Relaxed structures: NaLa2TaO6

In NaLa2TaO6, one O atom in 24 (site 1 of 2) was replaced by N, F or S. All runs used one cell of 40 atoms, in which the atoms and the lattice relaxed.

NaLa2TaO6 (R3), relaxed in PBEsol:
{"group": "R3", "cell": {"a": 5.826, "c": 14.323}, "sites": [["La", "3a", 0, 0, 0.2674], ["La", "3a", 0, 0, 0.7663], ["Na", "3a", 0, 0, 0.999], ["O", "9b", 0.0154, 0.4084, 0.2263], ["O", "9b", 0.0811, 0.6935, 0.0679], ["Ta", "3a", 0, 0, 0.4928]]}

NaLa2TaO6 (R3), relaxed in HISS:
{"group": "R3", "cell": {"a": 5.834, "c": 14.373}, "sites": [["La", "3a", 0, 0, 0.2346], ["La", "3a", 0, 0, 0.7334], ["Na", "3a", 0, 0, 0.0015], ["O", "9b", 0.0291, 0.75, 0.5976], ["O", "9b", 0.0775, 0.3521, 0.1072], ["Ta", "3a", 0, 0, 0.5078]]}

NaLa2TaO6 (R3), relaxed in HSE06:
{"group": "R3", "cell": {"a": 5.846, "c": 14.544}, "sites": [["La", "3a", 0, 0, 0.2691], ["La", "3a", 0, 0, 0.7678], ["Na", "3a", 0, 0, 0.9993], ["O", "9b", 0.0185, 0.4085, 0.2248], ["O", "9b", 0.0812, 0.6918, 0.0684], ["Ta", "3a", 0, 0, 0.492]]}

N substituting for O (site 1 of 2) in NaLa2TaO6 (R3), 1 in 24, spin-polarized, relaxed in PBEsol:
40
Lattice="5.8685 -3.3586 4.8112 -5.818 -3.3518 4.7548 -0.0193 -6.7225 -4.7913" pbc="T T T"
O 2.314 -6.77 -1.574
O -1.097 -4.695 -1.599
O -1.27 -8.73 -1.505
La -0.019 -6.748 -0.957
Na 0.017 -10.071 0.018
Na 2.897 -5.06 -0.005
O -2.034 -10.465 0.937
O -5.143 -8.119 0.914
O 0.778 -5.445 0.928
O 3.864 -10.514 1.014
O 0.693 -8.129 1.002
O 4.306 -6.612 0.957
O -2.25 -3.089 0.981
O 1.379 -1.574 0.956
N -1.576 -6.449 1.069
La 2.956 -8.418 1.446
La -2.899 -8.35 1.404
La -0.008 -3.338 1.479
Ta 0.042 -6.737 2.334
O -1.248 -12.07 3.209
O -1.068 -8.031 3.249
O -4.148 -7.002 3.189
O 1.8 -6.976 3.207
O 5.253 -5.124 3.239
O -4.014 -3.024 3.213
O 2.363 -10.171 3.269
O 1.819 -2.95 3.257
O -0.441 -5.138 3.367
La 0.022 -10.112 3.822
La -2.833 -5.066 3.768
La 2.946 -4.992 3.881
Na 2.902 -8.349 4.74
Na -5.79 -3.373 4.729
O 0.885 -8.792 5.718
O -2.239 -6.442 5.722
O 1.409 -4.879 5.805
La 0.016 -6.706 6.201
Ta 0.038 -10.07 7.046
Ta -2.901 -5.011 7.021
Ta 2.947 -5.055 7.111

N substituting for O (site 1 of 2) in NaLa2TaO6 (R3), 1 in 24, spin-polarized, relaxed in HISS:
40
Lattice="5.8832 -3.3577 4.8208 -5.8429 -3.365 4.7672 -0.0262 -6.7275 -4.7971" pbc="T T T"
O 2.33 -6.795 -1.577
O -1.102 -4.684 -1.58
O -1.286 -8.709 -1.52
La -0.004 -6.739 -0.96
Na 0.004 -10.08 0.007
Na 2.911 -5.059 -0.009
O -5.204 -8.145 0.946
O -2.034 -10.499 0.959
O 3.856 -10.529 1.022
O 0.666 -8.124 1.013
O 4.309 -6.604 0.99
O 0.816 -5.457 0.964
O -2.266 -3.103 1.005
O 1.398 -1.551 0.972
N -1.623 -6.452 1.099
La -2.953 -8.392 1.395
La 2.95 -8.426 1.441
La 0.005 -3.337 1.453
Ta 0.05 -6.728 2.332
O -1.274 -12.08 3.218
O -1.061 -8.021 3.244
O -4.202 -7.024 3.206
O 1.763 -6.998 3.236
O -4.003 -3.015 3.231
O 2.346 -10.197 3.267
O 5.268 -5.142 3.257
O 1.845 -2.945 3.254
O -0.453 -5.149 3.357
La 0 -10.115 3.823
La -2.851 -5.089 3.757
La 2.95 -5.005 3.875
Na 2.882 -8.365 4.748
Na -5.821 -3.389 4.734
O -2.259 -6.457 5.749
O 0.873 -8.821 5.757
O 1.42 -4.887 5.825
La 0.013 -6.714 6.209
Ta -2.907 -5.03 7.025
Ta 0.013 -10.088 7.064
Ta 2.958 -5.06 7.115

N substituting for O (site 1 of 2) in NaLa2TaO6 (R3), 1 in 24, spin-polarized, relaxed in HSE06:
40
Lattice="5.8905 -3.37 4.8798 -5.851 -3.3695 4.8321 -0.0191 -6.7395 -4.8559" pbc="T T T"
O -1.276 -8.72 -1.559
O 2.329 -6.807 -1.61
O -1.091 -4.705 -1.62
La -0.003 -6.757 -0.937
Na 0.009 -10.105 0.02
Na 2.918 -5.073 0.009
O -2.052 -10.506 0.967
O 3.852 -10.541 1.025
O -5.18 -8.145 0.958
O 0.688 -8.137 1.02
O 4.321 -6.64 0.995
O 0.798 -5.461 0.97
O -2.254 -3.096 1.006
O 1.397 -1.577 0.979
N -1.605 -6.49 1.084
La -2.941 -8.401 1.47
La 2.957 -8.445 1.495
La 0 -3.347 1.508
Ta 0.046 -6.748 2.359
O -1.26 -12.092 3.244
O -4.195 -7.024 3.241
O 2.342 -10.214 3.282
O -1.056 -8.052 3.278
O 1.774 -7.004 3.261
O 5.267 -5.155 3.28
O -4.011 -3.026 3.253
O 1.852 -2.964 3.278
O -0.474 -5.155 3.372
La 0.01 -10.139 3.918
La -2.861 -5.089 3.856
La 2.955 -5.019 3.958
Na 2.892 -8.384 4.82
Na -5.825 -3.391 4.815
O 0.868 -8.831 5.831
O -2.245 -6.459 5.818
O 1.419 -4.923 5.882
La 0.013 -6.734 6.326
Ta -2.912 -5.04 7.117
Ta 0.019 -10.111 7.156
Ta 2.958 -5.074 7.196

F substituting for O (site 1 of 2) in NaLa2TaO6 (R3), 1 in 24, spin-polarized, relaxed in PBEsol:
40
Lattice="5.8517 -3.3649 4.7212 -5.8545 -3.3769 4.716 -0.009 -6.7535 -4.7266" pbc="T T T"
O -1.108 -4.718 -1.583
O -1.281 -8.732 -1.483
O 2.372 -6.77 -1.458
La 0.053 -6.763 -1.146
Na -5.836 -10.123 -0.011
Na 2.89 -5.066 0.003
F -1.681 -6.556 0.844
O 0.74 -5.462 0.849
O 0.581 -8.093 0.88
O 4.301 -6.601 0.937
O -2.271 -3.086 0.942
O 3.862 -10.547 0.976
O -5.165 -8.2 0.969
O -1.915 -10.555 1.071
La 2.943 -8.453 1.144
O 1.283 -1.443 1.155
La -2.943 -8.533 1.426
La -0.048 -3.339 1.438
Ta 0.109 -6.725 2.239
O 2.281 -10.18 3.148
O -1.119 -7.987 3.092
O 1.719 -6.986 3.147
O -0.657 -5.15 3.123
O -4.149 -7.049 3.191
O -1.217 -12.132 3.319
O 5.347 -5.167 3.258
O -3.993 -3.019 3.258
O 1.823 -3.011 3.337
La -0.053 -10.109 3.72
La 3.012 -5.008 3.771
La -2.932 -5.096 3.953
Na 2.879 -8.387 4.607
Na 0.013 -3.386 4.71
O 0.849 -8.849 5.622
O 1.372 -4.955 5.681
O -2.293 -6.616 5.834
La 0.005 -6.761 6.208
Ta 0.015 -10.144 6.958
Ta -2.916 -5.091 7.03
Ta 2.894 -5.051 6.999

F substituting for O (site 1 of 2) in NaLa2TaO6 (R3), 1 in 24, spin-polarized, relaxed in HISS:
40
Lattice="5.8649 -3.3722 4.7276 -5.8719 -3.3846 4.7276 -0.0072 -6.7704 -4.7369" pbc="T T T"
O -1.093 -4.708 -1.57
O -1.299 -8.739 -1.489
O 2.38 -6.781 -1.478
La 0.064 -6.776 -1.169
Na -5.856 -10.149 -0.01
Na 2.902 -5.078 -0.003
F -1.669 -6.566 0.846
O 0.591 -8.103 0.891
O 4.319 -6.621 0.95
O 0.758 -5.482 0.875
O 3.863 -10.576 0.989
O -5.197 -8.232 1.007
O -2.298 -3.086 0.959
O -1.91 -10.573 1.079
La 2.953 -8.473 1.145
O 1.27 -1.441 1.166
La -2.949 -8.551 1.411
La -0.055 -3.347 1.425
Ta 0.105 -6.741 2.234
O -1.109 -8.004 3.078
O -0.666 -5.184 3.122
O 2.288 -10.227 3.163
O -4.173 -7.046 3.197
O 1.694 -6.991 3.157
O -1.214 -12.169 3.31
O 5.354 -5.196 3.256
O -3.983 -3.014 3.276
O 1.82 -3.03 3.323
La -0.062 -10.146 3.708
La 3.013 -5.012 3.761
La -2.936 -5.108 3.973
Na 2.88 -8.406 4.609
Na 0.014 -3.385 4.714
O 0.847 -8.888 5.641
O 1.373 -4.951 5.72
O -2.292 -6.645 5.85
La 0.004 -6.78 6.215
Ta 0.014 -10.165 6.965
Ta -2.93 -5.103 7.031
Ta 2.899 -5.064 7.007

F substituting for O (site 1 of 2) in NaLa2TaO6 (R3), 1 in 24, spin-polarized, relaxed in HSE06:
40
Lattice="5.8704 -3.3777 4.7994 -5.8805 -3.3865 4.8055 -0.0027 -6.7829 -4.8155" pbc="T T T"
O -1.098 -4.736 -1.631
O -1.278 -8.729 -1.542
O 2.365 -6.793 -1.55
La 0.077 -6.78 -1.114
Na -5.867 -10.158 -0.012
Na 0.016 -10.161 -0.012
Na 2.908 -5.103 0.001
O 0.612 -8.109 0.918
O 4.322 -6.661 0.946
F -1.683 -6.588 0.873
O 0.743 -5.488 0.899
O 3.849 -10.575 0.979
O -5.188 -8.219 0.993
O -2.276 -3.078 0.98
O -1.933 -10.575 1.065
O 1.284 -1.472 1.13
La 2.962 -8.49 1.286
La -2.962 -8.567 1.476
La -0.04 -3.352 1.501
Ta 0.108 -6.755 2.285
O -1.096 -8.037 3.12
O 2.293 -10.231 3.182
O -4.188 -7.067 3.231
O 1.71 -7 3.205
O -0.666 -5.2 3.175
O -1.202 -12.183 3.298
O 5.334 -5.202 3.266
O -3.988 -3.017 3.299
O 1.808 -3.042 3.314
La -0.055 -10.175 3.813
La 3.009 -5.001 3.868
La -2.947 -5.119 4.061
Na 2.886 -8.412 4.717
O 0.839 -8.889 5.735
O 1.381 -4.966 5.798
O -2.284 -6.645 5.912
La 0.001 -6.781 6.329
Ta 0.01 -10.173 7.066
Ta -2.933 -5.11 7.107
Ta 2.905 -5.074 7.111

S substituting for O (site 1 of 2) in NaLa2TaO6 (R3), 1 in 24, relaxed in PBEsol:
40
Lattice="5.959 -3.4512 4.9504 -5.8431 -3.402 4.8449 -0.0155 -6.6988 -4.7903" pbc="T T T"
O -1.112 -4.709 -1.654
O -1.238 -8.635 -1.504
O 2.375 -6.844 -1.498
La 0.061 -6.69 -0.843
Na 0.044 -0.09 -0.002
Na 3.01 -5.132 0.108
Na 0.05 -10.124 0.171
O -2.202 -2.978 0.935
O -5.155 -8.171 0.963
O 1.416 -1.668 1.027
O -2.007 -10.603 1.079
O 3.911 -10.526 1.118
O 0.654 -8.102 1.076
O 4.389 -6.717 1.058
O 0.966 -5.493 1.101
S -1.853 -6.189 1.249
La 3.004 -8.482 1.522
La -3.016 -8.608 1.599
La -0.019 -3.455 1.592
Ta 0.187 -6.784 2.52
O 2.368 -10.208 3.31
O -4.222 -7.131 3.31
O 1.915 -6.998 3.294
O 5.358 -5.203 3.338
O -3.937 -3.064 3.264
O -1.223 -12.205 3.387
O -0.908 -8.101 3.425
O 1.858 -3.012 3.375
O -0.365 -5.205 3.534
La -2.837 -5.192 3.927
La 0.079 -10.238 4.026
La 3.058 -5.001 4.032
Na 2.804 -8.253 4.758
O 0.906 -8.919 5.902
O -2.201 -6.581 5.898
O 1.475 -5.036 5.954
La 0.078 -6.828 6.428
Ta -2.877 -5.195 7.18
Ta 0.095 -10.218 7.251
Ta 3.046 -5.148 7.259
